Relaxed structures from a DFT study of In on Si's site in HfSiO4 (I41/amd)

They can include metastable forms and reference structures, such as a clean host or a free molecule. Learned potentials proposed many of the starting structures, and made any amorphous part.

A periodic cell (Hf42InO168Si41, atomic moments summing to 0.9 μB), relaxed in r2SCAN:
252
Lattice="-13.1625 0 5.9708 -6.5812 -13.1625 0 3.2906 3.2906 14.927" pbc="T T T"
O -4.503 -8.197 0.317
O -6.563 -12.961 0.657
Si -3.285 -4.938 0.755
O -6.577 -10.201 0.853
O -9.815 -12.741 1.823
O -3.291 -6.157 1.83
O -3.276 -3.721 1.837
In -6.599 -11.65 2.168
Si -6.58 -4.924 2.245
Hf -3.297 -1.639 2.252
O -7.796 -8.26 2.646
O -5.369 -8.258 2.644
O -5.36 -1.643 2.66
O -1.2 -1.627 2.664
O -11.964 -11.529 3.331
O -7.796 -4.932 3.325
O -5.363 -4.929 3.322
O -7.915 -11.565 3.604
Si -6.582 -8.246 3.729
Hf -9.866 -4.944 3.736
Hf -3.294 -4.943 3.735
Si -6.577 -1.649 3.741
Hf -9.895 -11.517 3.818
O -9.863 -2.87 4.145
O -9.897 -9.438 4.166
O -9.867 -7.01 4.157
O -3.303 -7.012 4.15
O -3.276 -2.867 4.152
O -3.322 -0.443 4.162
O -13.166 -9.46 4.817
O -6.583 -9.439 4.839
O -13.16 -7.03 4.809
O -6.584 -7.014 4.798
O -6.581 -2.867 4.815
O -6.586 -0.436 4.823
O 0.001 -0.462 4.864
Hf -13.181 -11.533 5.237
Si -9.879 -8.224 5.241
Hf -13.162 -4.994 5.227
Hf -6.586 -4.945 5.223
Si -9.881 -1.658 5.229
Si -3.294 -1.655 5.24
Hf -6.586 -11.523 5.299
O -17.661 -11.496 5.594
O -11.098 -4.943 5.648
O -8.663 -4.934 5.644
O -4.512 -4.93 5.635
O -2.074 -4.933 5.638
O -15.242 -11.525 5.656
O -11.119 -11.52 5.677
O -8.68 -11.507 5.774
O -15.235 -8.244 6.305
O -11.096 -8.226 6.32
O -8.665 -8.229 6.322
O -4.506 -8.229 6.317
O -11.103 -1.704 6.3
O -4.512 -1.657 6.317
O -8.666 -1.642 6.312
O -2.078 -1.646 6.321
Si -16.477 -11.516 6.719
Hf -13.167 -8.27 6.727
Hf -6.587 -8.234 6.717
Si -9.878 -4.936 6.726
Si -3.294 -4.929 6.71
Hf -6.583 -1.656 6.722
Si -9.92 -11.512 6.781
Hf -13.159 -1.811 6.775
O -13.169 -10.323 7.146
O -13.165 -6.217 7.134
O -6.593 -6.159 7.122
O -6.595 -3.725 7.127
O -6.588 0.411 7.145
O -6.586 -10.293 7.168
O -13.161 -3.817 7.159
O -0.002 0.418 7.175
O -16.491 -10.307 7.805
O -9.876 -6.152 7.805
O -3.292 -6.146 7.781
O -9.886 -3.72 7.808
O -3.294 -3.714 7.793
O -9.935 0.42 7.789
O -3.343 0.428 7.847
O -9.93 -10.294 7.853
Si -13.166 -11.538 8.228
Hf -16.465 -8.241 8.211
Hf -9.877 -8.224 8.229
Hf -3.291 -8.219 8.204
Si -13.163 -5.031 8.237
Si -6.592 -4.943 8.202
Hf -9.862 -1.64 8.219
Hf -3.295 -1.636 8.224
Si -0.002 1.647 8.236
O -14.387 -8.25 8.633
O -11.952 -8.243 8.64
O -7.802 -8.228 8.631
O -5.366 -8.224 8.629
O -7.801 -1.651 8.627
O -5.371 -1.651 8.629
O -11.958 -1.634 8.634
O -1.214 -1.649 8.632
O -14.377 -11.536 9.302
O -11.953 -11.526 9.312
O -14.381 -4.988 9.302
O -11.945 -4.987 9.305
O -7.805 -4.938 9.287
O -5.372 -4.94 9.27
O -1.222 1.647 9.311
O 1.223 1.649 9.302
O -18.427 -11.569 9.565
Hf -9.881 -11.509 9.732
Si -13.172 -8.247 9.714
Si -6.583 -8.227 9.707
Hf -9.872 -4.939 9.712
Hf -3.292 -4.91 9.668
Si -13.16 -1.657 9.741
Si -6.585 -1.647 9.709
Si 0.004 -1.643 9.709
Hf -16.446 -11.52 9.782
O -16.437 -9.441 10.134
O -9.868 -9.438 10.144
O -9.872 -7.008 10.128
O -3.291 -6.985 10.078
O -9.884 -2.868 10.126
O -3.291 -2.836 10.103
O -9.843 -0.445 10.131
O -3.286 -0.413 10.134
O -13.167 -9.456 10.799
O -6.581 -9.441 10.792
O -13.17 -7.029 10.793
O -6.595 -7.005 10.779
O -13.162 -2.895 10.782
O -6.594 -2.864 10.783
O -6.583 -0.435 10.791
O 0.002 -0.428 10.789
Si -16.454 -8.224 11.205
Si -9.872 -8.219 11.213
Si -3.294 -8.196 11.152
Hf -13.162 -4.959 11.21
Hf -6.585 -4.933 11.185
Si -9.868 -1.655 11.211
Si -3.288 -1.632 11.201
Hf -6.572 1.637 11.205
Hf -0.008 1.645 11.201
O -15.211 -11.524 11.643
O -11.088 -4.94 11.619
O -8.658 -4.934 11.611
O -4.512 -4.852 11.553
O -2.067 -4.852 11.555
O -4.502 1.651 11.627
O -2.069 1.655 11.627
O -17.653 -11.515 11.738
O -4.522 -8.158 12.216
O -15.237 -8.221 12.285
O -11.088 -8.22 12.29
O -8.655 -8.217 12.292
O -11.083 -1.65 12.293
O -8.652 -1.655 12.291
O -4.506 -1.633 12.277
O -2.07 -1.635 12.278
Si -3.29 -4.834 12.617
Hf -13.162 -8.236 12.698
Hf -6.59 -8.22 12.693
Si -9.87 -4.937 12.695
Hf -13.161 -1.65 12.708
Hf -6.578 -1.649 12.694
Hf -0.002 -1.646 12.691
Si -9.829 1.644 12.742
Si -3.284 1.658 12.702
O -13.149 -10.304 13.116
O -6.557 -10.304 13.108
O -13.153 -6.158 13.103
O -6.58 -6.143 13.091
O -13.154 -3.725 13.102
O -6.588 -3.716 13.096
O -6.569 0.423 13.114
O 0.002 0.426 13.104
O -3.292 -6.078 13.618
O -3.288 -3.663 13.743
O -16.397 -10.299 13.812
O -9.864 -10.291 13.781
O -9.868 -6.154 13.776
O -9.867 -3.724 13.778
O -9.82 0.423 13.814
O -3.281 0.442 13.78
Hf -3.291 -8.1 14.046
Hf -9.871 -8.222 14.196
Si -13.153 -4.94 14.18
Si -6.584 -4.931 14.176
Hf -9.864 -1.655 14.195
Hf -3.287 -1.619 14.193
Si -6.566 1.641 14.191
Si 0.016 1.639 14.187
O -14.378 -8.226 14.598
O -11.945 -8.232 14.602
O -7.8 -8.228 14.613
O -5.375 -8.208 14.559
O -11.94 -1.65 14.604
O -7.792 -1.658 14.605
O -5.36 -1.644 14.601
O -1.208 -1.633 14.599
O -14.373 -4.936 15.246
O -5.367 -4.908 15.246
O -11.939 -4.936 15.262
O -7.796 -4.947 15.262
O -7.776 1.641 15.275
O -5.349 1.642 15.271
O 1.236 1.593 15.26
O -1.199 1.655 15.271
Hf -3.29 -4.909 15.614
Si -13.163 -8.229 15.679
Si -6.567 -8.225 15.677
Hf -9.864 -4.945 15.68
Si -6.574 -1.655 15.682
Hf -9.858 1.637 15.672
Hf -3.28 1.655 15.682
O -16.455 -9.444 16.096
O -9.877 -9.443 16.098
O -9.879 -7.013 16.098
O -9.867 -2.875 16.099
O -3.288 -2.839 16.088
O -9.869 -0.443 16.098
O -3.286 -0.41 16.1
O -13.154 -7.006 16.749
O -13.166 -9.445 16.76
O -6.552 -7.016 16.765
O -13.149 -2.858 16.759
O -6.579 -2.869 16.764
O -6.574 -0.437 16.76
Si -9.882 -8.229 17.178
Hf -6.57 -4.951 17.171
Hf -13.156 -4.933 17.157
Si -9.869 -1.657 17.174
Hf -6.562 1.639 17.168
O -8.649 -4.952 17.584
O -11.082 -4.945 17.581
O -11.09 1.582 17.562
O -8.645 1.583 17.563
O -4.5 1.649 17.588
O -15.227 -8.161 18.185
O -11.102 -8.232 18.254
O -11.079 -1.646 18.263
O -8.658 -1.649 18.262
Si -9.868 1.591 18.617
Hf -13.162 -8.223 18.66
Si -9.867 -4.959 18.658
O -13.163 -6.143 19.059
O -13.147 -3.713 19.07
O -6.602 2.853 19.077
O -9.886 2.993 19.455
O -9.867 0.457 19.771
Si -13.156 -4.932 20.146
O -11.935 -1.653 20.575

A periodic cell (Hf42InO168Si41, charge +2, atomic moments summing to 0.8 μB), relaxed in r2SCAN:
252
Lattice="-13.1625 0 5.9708 -6.5812 -13.1625 0 3.2906 3.2906 14.927" pbc="T T T"
O -4.539 -8.248 0.34
Si -3.291 -4.933 0.744
O -9.955 -12.732 1.834
O -3.31 -6.16 1.821
O -3.285 -3.726 1.831
O -7.328 -12.251 2.139
In -5.546 -10.625 2.098
Si -6.577 -4.903 2.241
Hf -3.308 -1.647 2.246
O -5.386 -8.44 2.645
O -7.809 -8.174 2.615
O -1.199 -1.665 2.645
O -5.37 -1.64 2.66
O -7.788 -11.752 3.292
O -11.978 -11.508 3.337
O -7.791 -4.927 3.32
O -5.359 -4.925 3.315
Hf -9.954 -11.524 3.721
Si -6.633 -8.247 3.725
Hf -9.868 -4.934 3.742
Hf -3.292 -4.926 3.741
Si -6.585 -1.639 3.742
O -9.857 -9.451 4.123
O -9.878 -7.015 4.14
O -3.311 -7.034 4.126
O -3.284 -2.86 4.142
O -3.293 -0.433 4.138
O -9.874 -2.843 4.159
O -6.632 -9.513 4.748
O -13.178 -9.463 4.814
O -13.164 -7.038 4.816
O -6.544 -7.035 4.786
O -6.577 -2.859 4.814
O -6.584 -0.42 4.82
O -0.016 -0.459 4.861
Hf -13.167 -11.527 5.249
Si -9.861 -8.237 5.212
Hf -13.16 -4.978 5.208
Hf -6.579 -4.937 5.217
Si -9.879 -1.633 5.245
Si -3.281 -1.646 5.227
Hf -6.459 -11.569 5.298
O -15.321 -11.518 5.607
O -11.077 -11.515 5.634
O -8.623 -11.518 5.557
O -11.093 -4.939 5.646
O -8.656 -4.942 5.631
O -4.504 -4.935 5.624
O -2.073 -4.938 5.622
O -17.9 -11.579 5.998
O -15.258 -8.254 6.319
O -11.079 -8.253 6.291
O -4.507 -8.26 6.3
O -8.638 -8.229 6.284
O -2.063 -1.657 6.303
O -11.093 -1.645 6.335
O -8.656 -1.646 6.316
O -4.503 -1.636 6.299
Si -9.814 -11.515 6.678
Hf -13.144 -8.253 6.705
Hf -6.571 -8.235 6.722
Si -9.869 -4.946 6.717
Si -3.287 -4.931 6.703
Hf -6.574 -1.656 6.723
Si -16.441 -11.605 6.753
Hf -13.161 -1.813 6.758
O -13.178 -10.32 7.128
O -6.539 -10.305 7.145
O -13.161 -6.194 7.125
O -6.586 -6.162 7.107
O -13.156 -3.78 7.136
O -6.586 -3.728 7.113
O -6.591 0.431 7.13
O 0.043 0.424 7.167
O -16.522 -10.331 7.815
O -9.815 -10.302 7.765
O -9.868 -6.168 7.786
O -3.289 -6.146 7.779
O -9.876 -3.73 7.799
O -3.287 -3.709 7.778
O -3.232 0.436 7.764
O -9.77 0.394 7.861
Si -13.123 -11.527 8.222
Hf -16.387 -8.184 8.221
Hf -9.853 -8.236 8.199
Hf -3.275 -8.214 8.216
Si -13.162 -5.004 8.223
Si -6.587 -4.946 8.19
Hf -9.84 -1.672 8.238
Hf -3.274 -1.627 8.2
Si 0.056 1.65 8.24
O -11.935 -8.255 8.611
O -14.363 -8.247 8.623
O -7.778 -8.231 8.61
O -5.348 -8.22 8.627
O -7.778 -1.659 8.624
O -11.958 -1.586 8.605
O -5.352 -1.623 8.614
O -1.197 -1.641 8.626
O -14.318 -11.51 9.324
O -11.891 -11.519 9.274
O -14.387 -4.972 9.28
O -11.943 -4.97 9.284
O -7.801 -4.94 9.275
O -5.368 -4.939 9.256
O -1.171 1.653 9.302
O 1.267 1.659 9.328
O -18.331 -11.706 9.624
Hf -9.819 -11.508 9.679
Si -13.137 -8.246 9.705
Si -6.569 -8.222 9.701
Hf -9.869 -4.96 9.702
Hf -3.293 -4.896 9.654
Si -13.153 -1.639 9.719
Si -6.56 -1.635 9.703
Si 0.016 -1.632 9.712
Hf -16.317 -11.596 9.907
O -16.413 -9.467 10.126
O -9.855 -9.445 10.101
O -9.871 -7.021 10.104
O -3.254 -6.966 10.113
O -9.884 -2.89 10.124
O -3.287 -2.822 10.091
O -3.271 -0.399 10.099
O -9.795 -0.481 10.172
O -13.142 -9.455 10.79
O -6.574 -9.433 10.79
O -13.155 -7.022 10.771
O -6.587 -7.001 10.773
O -13.135 -2.882 10.761
O -6.571 -2.852 10.773
O -6.565 -0.42 10.788
O 0.026 -0.42 10.798
Si -16.449 -8.245 11.198
Si -9.875 -8.232 11.185
Si -3.263 -8.178 11.185
Hf -13.154 -4.947 11.195
Hf -6.59 -4.924 11.166
Si -9.85 -1.701 11.235
Si -3.281 -1.611 11.181
Hf -6.501 1.644 11.223
Hf 0.029 1.654 11.217
O -4.519 -4.839 11.537
O -2.065 -4.826 11.541
O -11.088 -4.945 11.605
O -8.66 -4.942 11.602
O -4.465 1.663 11.608
O -2.04 1.66 11.609
O -15.155 -11.54 11.699
O 2.095 1.729 11.693
O -17.58 -11.528 11.792
O -4.507 -8.175 12.242
O -15.232 -8.22 12.275
O -11.087 -8.233 12.267
O -8.662 -8.223 12.268
O -11.073 -1.657 12.301
O -8.637 -1.68 12.31
O -4.497 -1.603 12.265
O -2.066 -1.61 12.265
Si -3.294 -4.811 12.581
Hf -13.157 -8.229 12.686
Hf -6.616 -8.226 12.669
Si -9.875 -4.936 12.686
Hf -13.149 -1.662 12.709
Hf -6.572 -1.639 12.693
Hf 0.003 -1.645 12.693
Si -3.253 1.677 12.686
Si -9.768 1.64 12.817
O -13.134 -10.299 13.127
O -6.596 -10.3 13.11
O -13.152 -6.157 13.09
O -6.575 -6.147 13.091
O -13.152 -3.726 13.089
O -6.619 -3.707 13.07
O -6.544 0.431 13.13
O 0.029 0.428 13.121
O -3.285 -6.052 13.596
O -3.309 -3.637 13.712
O -9.847 -10.279 13.772
O -9.878 -6.152 13.765
O -9.872 -3.724 13.774
O -3.269 0.464 13.769
O -16.353 -10.289 13.856
O -9.776 0.419 13.868
Hf -3.394 -8.059 14.059
Si -6.634 -4.916 14.148
Hf -9.87 -8.212 14.175
Si -13.156 -4.94 14.168
Hf -9.853 -1.649 14.214
Hf -3.284 -1.57 14.167
Si -6.559 1.649 14.21
Si 0.012 1.65 14.194
O -5.394 -8.309 14.549
O -14.367 -8.215 14.59
O -11.934 -8.22 14.591
O -7.805 -8.196 14.592
O -11.926 -1.645 14.612
O -7.782 -1.643 14.613
O -5.348 -1.64 14.604
O -1.213 -1.633 14.59
O -14.373 -4.93 15.237
O -5.415 -4.84 15.213
O -11.949 -4.932 15.26
O -7.823 -4.946 15.255
O -7.762 1.648 15.317
O -1.205 1.639 15.273
O -5.342 1.654 15.284
O 1.227 1.654 15.287
Hf -3.386 -4.813 15.517
Si -13.151 -8.219 15.659
Si -6.583 -8.237 15.667
Hf -9.885 -4.933 15.669
Si -6.567 -1.636 15.686
Hf -3.283 1.672 15.68
O -3.638 -6.847 15.754
Hf -9.837 1.665 15.759
O -16.419 -9.408 16.114
O -9.87 -9.433 16.093
O -9.879 -7 16.092
O -9.864 -2.859 16.102
O -3.265 -2.825 16.086
O -3.289 -0.397 16.09
O -9.862 -0.41 16.152
O -13.153 -7.005 16.747
O -6.543 -7.018 16.747
O -13.147 -9.425 16.76
O -6.582 -2.851 16.768
O -13.149 -2.849 16.764
O -6.57 -0.422 16.773
Hf -13.167 -4.913 17.147
Si -9.883 -8.216 17.16
Hf -6.595 -4.925 17.152
Si -9.867 -1.648 17.189
Hf -6.575 1.645 17.192
O -8.661 -4.952 17.583
O -11.102 -4.947 17.586
O -4.514 1.67 17.6
O -8.647 1.726 17.668
O -11.094 -8.222 18.246
O -15.23 -8.193 18.282
O -11.081 -1.664 18.273
O -8.654 -1.659 18.273
Hf -13.13 -8.222 18.59
Si -9.881 -4.957 18.655
Si -9.863 1.731 18.76
O -13.216 -6.184 19.086
O -13.171 -3.735 19.082
O -6.606 2.902 19.116
O -9.866 0.447 19.778
O -9.882 2.912 19.929
Si -13.189 -4.956 20.157
O -11.937 -1.658 20.578

A periodic cell (Hf42InO168Si41, charge -3), relaxed in r2SCAN:
252
Lattice="-13.1625 0 5.9708 -6.5812 -13.1625 0 3.2906 3.2906 14.927" pbc="T T T"
O -4.493 -8.198 0.324
Si -3.295 -4.947 0.736
O -6.574 -12.791 0.995
O -6.575 -10.228 0.986
O -9.963 -12.749 1.777
O -3.291 -6.16 1.817
O -3.3 -3.733 1.817
Si -6.583 -4.944 2.233
Hf -3.306 -1.66 2.217
In -7.219 -11.501 2.516
O -7.8 -8.262 2.648
O -5.393 -1.679 2.619
O -5.361 -8.244 2.672
O -1.23 -1.595 2.664
O -12 -11.519 3.335
O -7.797 -4.939 3.316
O -5.366 -4.942 3.315
O -5.368 -11.463 3.539
Hf -9.946 -11.557 3.719
Si -6.588 -8.247 3.736
Hf -9.87 -4.936 3.726
Hf -3.289 -4.944 3.72
Si -6.586 -1.65 3.725
O -9.849 -9.438 4.132
O -9.868 -7.006 4.135
O -3.27 -7.001 4.136
O -9.868 -2.867 4.136
O -3.286 -2.897 4.147
O -3.434 -0.507 4.051
O -13.157 -9.441 4.813
O -13.166 -7.006 4.806
O -6.584 -7.015 4.796
O -6.578 -2.866 4.806
O -6.561 -0.431 4.807
O 0.042 -0.43 4.837
O -6.644 -9.435 4.862
Si -9.872 -8.223 5.218
Hf -6.579 -4.959 5.225
Hf -13.165 -4.928 5.233
Si -3.305 -1.652 5.197
Si -9.863 -1.648 5.213
O -8.681 -11.883 5.256
Hf -13.076 -11.509 5.267
Hf -6.517 -11.493 5.398
O -17.623 -11.511 5.607
O -11.086 -4.939 5.632
O -8.656 -4.935 5.631
O -4.503 -4.941 5.636
O -2.067 -4.935 5.632
O -15.201 -11.515 5.663
O -10.969 -11.45 5.661
O -15.227 -8.225 6.296
O -11.103 -8.203 6.281
O -8.675 -8.202 6.318
O -4.484 -8.129 6.312
O -11.074 -1.662 6.289
O -8.644 -1.639 6.289
O -4.503 -1.642 6.3
O -2.072 -1.625 6.262
Si -16.441 -11.512 6.726
Si -9.539 -11.442 6.69
Hf -6.561 -8.3 6.741
Hf -13.16 -8.225 6.718
Si -9.871 -4.939 6.714
Si -3.282 -4.92 6.712
Hf -13.161 -1.581 6.67
Hf -6.576 -1.647 6.71
O -7.962 -10.834 7.045
O -13.149 -10.292 7.141
O -13.168 -6.152 7.128
O -6.586 -6.163 7.119
O -13.17 -3.722 7.12
O -6.577 -3.724 7.122
O -6.551 0.432 7.123
O -5.857 -10.202 7.213
O 0.117 0.42 7.199
O -16.469 -10.288 7.794
O -10.105 -10.283 7.835
O -9.876 -6.149 7.797
O -3.263 -6.124 7.805
O -9.866 -3.718 7.789
O -3.282 -3.695 7.778
O -9.895 0.427 7.794
O -3.175 0.46 7.778
Si -6.684 -11.352 8.13
Si -13.166 -11.518 8.216
Hf -9.886 -8.271 8.201
Hf -16.467 -8.245 8.216
Hf -3.294 -8.212 8.22
Si -13.164 -4.927 8.2
Si -6.579 -4.947 8.195
Hf -9.882 -1.631 8.203
Hf -3.277 -1.586 8.183
O -7.774 -8.289 8.619
O -14.385 -8.225 8.623
O -11.958 -8.187 8.621
O -11.942 -1.642 8.615
O -7.79 -1.645 8.606
O -5.359 -1.629 8.613
O -1.206 -1.641 8.606
O -5.334 -8.098 8.673
O -11.967 -11.557 9.31
O -14.387 -11.514 9.281
O -14.378 -4.934 9.283
O -11.947 -4.933 9.283
O -7.795 -4.935 9.278
O -5.363 -4.931 9.273
O 1.158 1.652 9.316
O -1.2 1.691 9.39
Hf -16.569 -11.523 9.738
Hf -9.882 -11.496 9.671
Si -13.17 -8.21 9.702
Si -6.568 -8.2 9.714
Hf -9.871 -4.94 9.686
Hf -3.283 -4.91 9.68
Si -13.155 -1.618 9.696
Si -6.579 -1.638 9.69
Si 0.004 -1.643 9.691
O -16.452 -9.431 10.144
O -9.882 -9.434 10.13
O -9.862 -7.004 10.112
O -3.263 -6.984 10.128
O -9.868 -2.875 10.115
O -3.285 -2.839 10.097
O -9.848 -0.455 10.101
O -3.297 -0.413 10.101
O -13.151 -9.426 10.781
O -6.552 -9.406 10.8
O -13.17 -6.994 10.781
O -6.62 -6.98 10.785
O -13.158 -2.857 10.757
O -6.583 -2.858 10.764
O -6.586 -0.436 10.784
O -0.004 -0.445 10.786
Hf -13.169 -11.512 11.17
Si -16.443 -8.203 11.201
Si -9.872 -8.214 11.195
Si -3.286 -8.206 11.21
Hf -13.161 -4.913 11.189
Hf -6.582 -4.922 11.185
Si -9.864 -1.654 11.191
Si -3.293 -1.629 11.18
Hf -0.007 1.649 11.156
O -15.18 -11.509 11.644
O -11.087 -4.937 11.601
O -8.655 -4.929 11.603
O -4.509 -4.895 11.572
O -2.067 -4.884 11.57
O -2.081 1.648 11.632
O 2.07 1.618 11.589
O -4.52 1.651 11.611
O -17.574 -11.633 11.66
O -15.223 -8.208 12.277
O -11.091 -8.207 12.273
O -8.66 -8.22 12.272
O -4.515 -8.194 12.269
O -11.07 -1.657 12.281
O -8.647 -1.647 12.273
O -4.511 -1.634 12.259
O -2.079 -1.631 12.263
Si -3.287 -4.901 12.645
Hf -13.166 -8.217 12.688
Hf -6.57 -8.223 12.686
Si -9.871 -4.932 12.681
Hf -13.149 -1.595 12.678
Hf -6.579 -1.631 12.678
Hf -0.003 -1.636 12.671
Si -9.803 1.643 12.729
Si -3.304 1.647 12.685
O -13.149 -10.283 13.11
O -6.586 -10.294 13.101
O -13.152 -6.139 13.097
O -6.585 -6.135 13.092
O -13.152 -3.703 13.085
O -6.582 -3.706 13.087
O -6.576 0.43 13.106
O 0 0.418 13.096
O -3.274 -6.128 13.678
O -3.293 -3.691 13.729
O -16.36 -10.288 13.792
O -9.894 -10.298 13.769
O -9.875 -6.147 13.763
O -9.869 -3.72 13.763
O -9.825 0.428 13.811
O -3.312 0.429 13.769
Hf -9.886 -8.226 14.169
Hf -3.27 -8.219 14.245
Si -13.152 -4.915 14.167
Si -6.587 -4.92 14.17
Hf -9.871 -1.643 14.184
Hf -3.294 -1.648 14.181
Si -0.009 1.642 14.164
Si -6.588 1.654 14.178
O -14.38 -8.204 14.594
O -11.952 -8.213 14.595
O -7.834 -8.219 14.568
O -5.405 -8.217 14.586
O -11.929 -1.673 14.604
O -7.796 -1.651 14.592
O -5.367 -1.644 14.585
O -1.22 -1.646 14.584
O -14.367 -4.916 15.244
O -7.81 -4.915 15.243
O -5.378 -4.913 15.249
O -1.236 1.629 15.235
O 1.199 1.63 15.249
O -11.939 -4.924 15.252
O -7.795 1.649 15.264
O -5.369 1.646 15.259
Hf -3.283 -4.988 15.619
Si -13.169 -8.214 15.676
Si -6.629 -8.22 15.652
Hf -9.869 -4.934 15.67
Si -6.579 -1.647 15.668
Hf -3.303 1.639 15.671
Hf -9.935 1.654 15.666
O -16.469 -9.423 16.095
O -9.89 -9.441 16.087
O -9.886 -7.008 16.087
O -9.863 -2.869 16.089
O -3.293 -2.857 16.078
O -9.88 -0.44 16.089
O -3.301 -0.43 16.085
O -13.162 -9.437 16.744
O -13.161 -6.993 16.745
O -6.671 -6.989 16.711
O -13.165 -2.863 16.741
O -6.581 -2.861 16.749
O -6.576 -0.433 16.747
Hf -6.596 1.65 17.147
Si -9.913 -8.226 17.168
Hf -13.16 -4.928 17.158
Hf -6.573 -4.939 17.161
Si -9.872 -1.652 17.168
O -11.083 -4.934 17.576
O -8.655 -4.936 17.578
O -8.655 1.617 17.551
O -4.52 1.649 17.582
O -15.216 -8.223 18.232
O -11.117 -8.22 18.246
O -11.089 -1.657 18.243
O -8.652 -1.651 18.242
Si -9.871 1.625 18.626
Hf -13.162 -8.223 18.677
Si -9.869 -4.935 18.66
O -13.16 -6.136 19.062
O -13.156 -3.711 19.061
O -6.582 2.855 19.059
O -9.871 0.411 19.708
O -9.867 2.855 19.658
Si -13.153 -4.925 20.146
O -11.95 -1.652 20.557
